Monoclinic Zr4PdPtSi4 from first principles

Zr4PdPtSi4 was modelled from Zr2PtSi2 (Immm) by replacing 50% of the Pt by Pd in an ordered pattern.

How was it computed?
Structure relaxed by r2SCAN in a DFT program. Relaxed separately: the hybrid HSE06, PBEsol and the machine-learned potential PET-OMat-S.

Computing times, on virtual CPUs of a shared AMD EPYC server
Method | k-points | One run
r2SCAN | 8×8×8 | 2.5 min on 1 CPU
PBEsol | 8×8×8 | 1.8 min on 1 CPU
r2SCAN+SOC | 8×8×8 | 1.7 min on 4 CPUs
HSE06 | 8×8×8 | 97 s on 12 CPUs
HSE12 | 8×8×8 | 1.8 min on 12 CPUs
PET-OMat-S | n/a | under 1 s on 1 CPU
One run is the wall time to compute the 10-atom cell from scratch, at fixed geometry with those k-points, plus any analysis of its bands, orbitals and charges, which differs between methods.

HSE06 tends to make a metal's bands too wide and its moments too large, so a GGA is often nearer to measurement. The density of states is a broadened average over interpolated bands, and can be 20% or more from the value at the Fermi level itself.

Where are the atoms?
data_Zr4PdPtSi4
_symmetry_space_group_name_H-M 'C2/m'
_symmetry_Int_Tables_number 12
_cell_length_a 9.091
_cell_length_b 5.399
_cell_length_c 7.604
_cell_angle_alpha 90
_cell_angle_beta 114.71
_cell_angle_gamma 90
loop_
_atom_site_label
_atom_site_fract_x
_atom_site_fract_y
_atom_site_fract_z
Si1 0.0007 0.2809 0.251
Zr1 0.2957 0 0.3965
Zr2 0.7038 0 0.1004
Pd1 0 0 0.5
Pt1 0 0 0

What does the calculation predict?
Property | r2SCAN | HSE06 | PBEsol | PET-OMat-S
Formation energy (eV/atom) | −1.043 | −1.117 | −1.069 | −0.999
Volume per atom (Å³) | 16.95 | 16.83 | 16.63 | 17.15
Bulk modulus (GPa) | n/a | n/a | 171 | 145
Density of states within 0.4 eV of E_F (states/eV per atom) | 0.53 | 0.43 | 0.57 | n/a
Shear modulus (GPa) | n/a | n/a | 102 | 87
Debye temperature from elasticity (K) | n/a | n/a | 469 | 436

It has no band gap in r2SCAN, and the states at the Fermi level are mainly Zr d. It has none in HSE06 or HSE12 either.

What is known of its stability?
At 0 K, r2SCAN finds no imaginary vibration at the zone centre.